Relaxed structures: SrZrCu10

In SrZrCu10, one Cu atom in 20 (site 2 of 5) was replaced by Zn, Pd or Ag. All runs used one cell of 24 atoms, in which the atoms and the lattice relaxed.

SrZrCu10 (Pmmm), relaxed in r2SCAN+SOC:
{"group": "Pmmm", "cell": {"a": 4.003, "b": 5.029, "c": 8.719}, "sites": [["Cu", "1d", 0.5, 0, 0.5], ["Cu", "1f", 0.5, 0.5, 0], ["Cu", "2q", 0, 0, 0.3439], ["Cu", "2r", 0, 0.5, 0.1821], ["Cu", "4v", 0.5, 0.2598, 0.2663], ["Sr", "1a", 0, 0, 0], ["Zr", "1g", 0, 0.5, 0.5]]}

SrZrCu10 (Pmmm), relaxed in HSE06:
{"group": "Pmmm", "cell": {"a": 4.066, "b": 5.093, "c": 8.851}, "sites": [["Cu", "1d", 0.5, 0, 0.5], ["Cu", "1f", 0.5, 0.5, 0], ["Cu", "2q", 0, 0, 0.3449], ["Cu", "2r", 0, 0.5, 0.1839], ["Cu", "4v", 0.5, 0.2611, 0.2682], ["Sr", "1a", 0, 0, 0], ["Zr", "1g", 0, 0.5, 0.5]]}

SrZrCu10 (Pmmm), relaxed in HSE12:
{"group": "Pmmm", "cell": {"a": 4.069, "b": 5.095, "c": 8.865}, "sites": [["Cu", "1d", 0.5, 0, 0.5], ["Cu", "1f", 0.5, 0.5, 0], ["Cu", "2q", 0, 0, 0.345], ["Cu", "2r", 0, 0.5, 0.1839], ["Cu", "4v", 0.5, 0.2615, 0.2687], ["Sr", "1a", 0, 0, 0], ["Zr", "1g", 0, 0.5, 0.5]]}

Zn substituting for Cu (site 2 of 5) in SrZrCu10 (Pmmm), 1 in 20, relaxed in r2SCAN:
{"group": "Fmmm", "cell": {"a": 8.039, "b": 10.069, "c": 17.48}, "sites": [["Cu", "4a", 0, 0, 0], ["Cu", "8c", 0, 0.25, 0.25], ["Cu", "16j", 0.25, 0.25, 0.172], ["Cu", "16m", 0, 0.1203, 0.1333], ["Cu", "16m", 0, 0.1205, 0.366], ["Cu", "16n", 0.2489, 0, 0.0916], ["Sr", "8e", 0.25, 0.25, 0], ["Zn", "4b", 0, 0, 0.5], ["Zr", "8d", 0.25, 0, 0.25]]}

Zn substituting for Cu (site 2 of 5) in SrZrCu10 (Pmmm), 1 in 20, relaxed in PBEsol:
{"group": "Fmmm", "cell": {"a": 8.015, "b": 9.982, "c": 17.345}, "sites": [["Cu", "4a", 0, 0, 0], ["Cu", "8c", 0, 0.25, 0.25], ["Cu", "16j", 0.25, 0.25, 0.1719], ["Cu", "16m", 0, 0.1207, 0.1327], ["Cu", "16m", 0, 0.1208, 0.3665], ["Cu", "16n", 0.2489, 0, 0.0913], ["Sr", "8e", 0.25, 0.25, 0], ["Zn", "4b", 0, 0, 0.5], ["Zr", "8d", 0.25, 0, 0.25]]}

Zn substituting for Cu (site 2 of 5) in SrZrCu10 (Pmmm), 1 in 20, relaxed in r2SCAN+SOC:
{"group": "Fmmm", "cell": {"a": 8.035, "b": 10.074, "c": 17.478}, "sites": [["Cu", "4a", 0, 0, 0], ["Cu", "8c", 0, 0.25, 0.25], ["Cu", "16j", 0.25, 0.25, 0.172], ["Cu", "16m", 0, 0.1202, 0.1334], ["Cu", "16m", 0, 0.1205, 0.3659], ["Cu", "16n", 0.2489, 0, 0.0915], ["Sr", "8e", 0.25, 0.25, 0], ["Zn", "4b", 0, 0, 0.5], ["Zr", "8d", 0.25, 0, 0.25]]}

Zn substituting for Cu (site 2 of 5) in SrZrCu10 (Pmmm), 1 in 20, relaxed in HSE06:
{"group": "Fmmm", "cell": {"a": 8.165, "b": 10.218, "c": 17.691}, "sites": [["Cu", "4a", 0, 0, 0], ["Cu", "8c", 0, 0.25, 0.25], ["Cu", "16j", 0.25, 0.25, 0.1724], ["Cu", "16m", 0, 0.1195, 0.1343], ["Cu", "16m", 0, 0.1197, 0.365], ["Cu", "16n", 0.249, 0, 0.0921], ["Sr", "8e", 0.25, 0.25, 0], ["Zn", "4b", 0, 0, 0.5], ["Zr", "8d", 0.25, 0, 0.25]]}

Zn substituting for Cu (site 2 of 5) in SrZrCu10 (Pmmm), 1 in 20, relaxed in HSE12:
{"group": "Fmmm", "cell": {"a": 8.171, "b": 10.23, "c": 17.702}, "sites": [["Cu", "4a", 0, 0, 0], ["Cu", "8c", 0, 0.25, 0.25], ["Cu", "16j", 0.25, 0.25, 0.1724], ["Cu", "16m", 0, 0.1193, 0.1345], ["Cu", "16m", 0, 0.1195, 0.3648], ["Cu", "16n", 0.249, 0, 0.0919], ["Sr", "8e", 0.25, 0.25, 0], ["Zn", "4b", 0, 0, 0.5], ["Zr", "8d", 0.25, 0, 0.25]]}

Pd substituting for Cu (site 2 of 5) in SrZrCu10 (Pmmm), 1 in 20, relaxed in r2SCAN:
{"group": "Fmmm", "cell": {"a": 8.048, "b": 9.997, "c": 17.603}, "sites": [["Cu", "4a", 0, 0, 0], ["Cu", "8c", 0, 0.25, 0.25], ["Cu", "16j", 0.25, 0.25, 0.1722], ["Cu", "16m", 0, 0.1206, 0.365], ["Cu", "16m", 0, 0.121, 0.1334], ["Cu", "16n", 0.2478, 0, 0.0947], ["Pd", "4b", 0, 0, 0.5], ["Sr", "8e", 0.25, 0.25, 0], ["Zr", "8d", 0.25, 0, 0.25]]}

Pd substituting for Cu (site 2 of 5) in SrZrCu10 (Pmmm), 1 in 20, relaxed in PBEsol:
{"group": "Fmmm", "cell": {"a": 8.026, "b": 9.915, "c": 17.454}, "sites": [["Cu", "4a", 0, 0, 0], ["Cu", "8c", 0, 0.25, 0.25], ["Cu", "16j", 0.25, 0.25, 0.172], ["Cu", "16m", 0, 0.1211, 0.3657], ["Cu", "16m", 0, 0.1213, 0.1328], ["Cu", "16n", 0.2479, 0, 0.094], ["Pd", "4b", 0, 0, 0.5], ["Sr", "8e", 0.25, 0.25, 0], ["Zr", "8d", 0.25, 0, 0.25]]}

Pd substituting for Cu (site 2 of 5) in SrZrCu10 (Pmmm), 1 in 20, relaxed in r2SCAN+SOC:
{"group": "Fmmm", "cell": {"a": 8.046, "b": 10.002, "c": 17.596}, "sites": [["Cu", "4a", 0, 0, 0], ["Cu", "8c", 0, 0.25, 0.25], ["Cu", "16j", 0.25, 0.25, 0.1722], ["Cu", "16m", 0, 0.1206, 0.365], ["Cu", "16m", 0, 0.1209, 0.1334], ["Cu", "16n", 0.2477, 0, 0.0946], ["Pd", "4b", 0, 0, 0.5], ["Sr", "8e", 0.25, 0.25, 0], ["Zr", "8d", 0.25, 0, 0.25]]}

Pd substituting for Cu (site 2 of 5) in SrZrCu10 (Pmmm), 1 in 20, relaxed in HSE06:
{"group": "Fmmm", "cell": {"a": 8.172, "b": 10.126, "c": 17.802}, "sites": [["Cu", "4a", 0, 0, 0], ["Cu", "8c", 0, 0.25, 0.25], ["Cu", "16j", 0.25, 0.25, 0.1728], ["Cu", "16m", 0, 0.12, 0.1343], ["Cu", "16m", 0, 0.1201, 0.3648], ["Cu", "16n", 0.2482, 0, 0.0947], ["Pd", "4b", 0, 0, 0.5], ["Sr", "8e", 0.25, 0.25, 0], ["Zr", "8d", 0.25, 0, 0.25]]}

Pd substituting for Cu (site 2 of 5) in SrZrCu10 (Pmmm), 1 in 20, relaxed in HSE12:
{"group": "Fmmm", "cell": {"a": 8.176, "b": 10.132, "c": 17.824}, "sites": [["Cu", "4a", 0, 0, 0], ["Cu", "8c", 0, 0.25, 0.25], ["Cu", "16j", 0.25, 0.25, 0.1728], ["Cu", "16m", 0, 0.1198, 0.1345], ["Cu", "16m", 0, 0.1199, 0.3647], ["Cu", "16n", 0.2482, 0, 0.0946], ["Pd", "4b", 0, 0, 0.5], ["Sr", "8e", 0.25, 0.25, 0], ["Zr", "8d", 0.25, 0, 0.25]]}

Ag substituting for Cu (site 2 of 5) in SrZrCu10 (Pmmm), 1 in 20, relaxed in r2SCAN:
{"group": "Fmmm", "cell": {"a": 8.061, "b": 9.995, "c": 17.791}, "sites": [["Ag", "4b", 0, 0, 0.5], ["Cu", "4a", 0, 0, 0], ["Cu", "8c", 0, 0.25, 0.25], ["Cu", "16j", 0.25, 0.25, 0.1725], ["Cu", "16m", 0, 0.1204, 0.3633], ["Cu", "16m", 0, 0.1217, 0.1335], ["Cu", "16n", 0.2467, 0, 0.0964], ["Sr", "8e", 0.25, 0.25, 0], ["Zr", "8d", 0.25, 0, 0.25]]}

Ag substituting for Cu (site 2 of 5) in SrZrCu10 (Pmmm), 1 in 20, relaxed in PBEsol:
{"group": "Fmmm", "cell": {"a": 8.042, "b": 9.911, "c": 17.621}, "sites": [["Ag", "4b", 0, 0, 0.5], ["Cu", "4a", 0, 0, 0], ["Cu", "8c", 0, 0.25, 0.25], ["Cu", "16j", 0.25, 0.25, 0.1723], ["Cu", "16m", 0, 0.1208, 0.364], ["Cu", "16m", 0, 0.122, 0.1329], ["Cu", "16n", 0.2468, 0, 0.0957], ["Sr", "8e", 0.25, 0.25, 0], ["Zr", "8d", 0.25, 0, 0.25]]}

Ag substituting for Cu (site 2 of 5) in SrZrCu10 (Pmmm), 1 in 20, relaxed in r2SCAN+SOC:
{"group": "Fmmm", "cell": {"a": 8.058, "b": 9.998, "c": 17.79}, "sites": [["Ag", "4b", 0, 0, 0.5], ["Cu", "4a", 0, 0, 0], ["Cu", "8c", 0, 0.25, 0.25], ["Cu", "16j", 0.25, 0.25, 0.1725], ["Cu", "16m", 0, 0.1204, 0.3633], ["Cu", "16m", 0, 0.1217, 0.1336], ["Cu", "16n", 0.2467, 0, 0.0964], ["Sr", "8e", 0.25, 0.25, 0], ["Zr", "8d", 0.25, 0, 0.25]]}

Ag substituting for Cu (site 2 of 5) in SrZrCu10 (Pmmm), 1 in 20, relaxed in HSE06:
{"group": "Fmmm", "cell": {"a": 8.183, "b": 10.141, "c": 18.012}, "sites": [["Ag", "4b", 0, 0, 0.5], ["Cu", "4a", 0, 0, 0], ["Cu", "8c", 0, 0.25, 0.25], ["Cu", "16j", 0.25, 0.25, 0.173], ["Cu", "16m", 0, 0.1197, 0.3628], ["Cu", "16m", 0, 0.1207, 0.1346], ["Cu", "16n", 0.247, 0, 0.0966], ["Sr", "8e", 0.25, 0.25, 0], ["Zr", "8d", 0.25, 0, 0.25]]}

Ag substituting for Cu (site 2 of 5) in SrZrCu10 (Pmmm), 1 in 20, relaxed in HSE12:
{"group": "Fmmm", "cell": {"a": 8.188, "b": 10.15, "c": 18.032}, "sites": [["Ag", "4b", 0, 0, 0.5], ["Cu", "4a", 0, 0, 0], ["Cu", "8c", 0, 0.25, 0.25], ["Cu", "16j", 0.25, 0.25, 0.173], ["Cu", "16m", 0, 0.1195, 0.3626], ["Cu", "16m", 0, 0.1205, 0.1349], ["Cu", "16n", 0.247, 0, 0.0965], ["Sr", "8e", 0.25, 0.25, 0], ["Zr", "8d", 0.25, 0, 0.25]]}
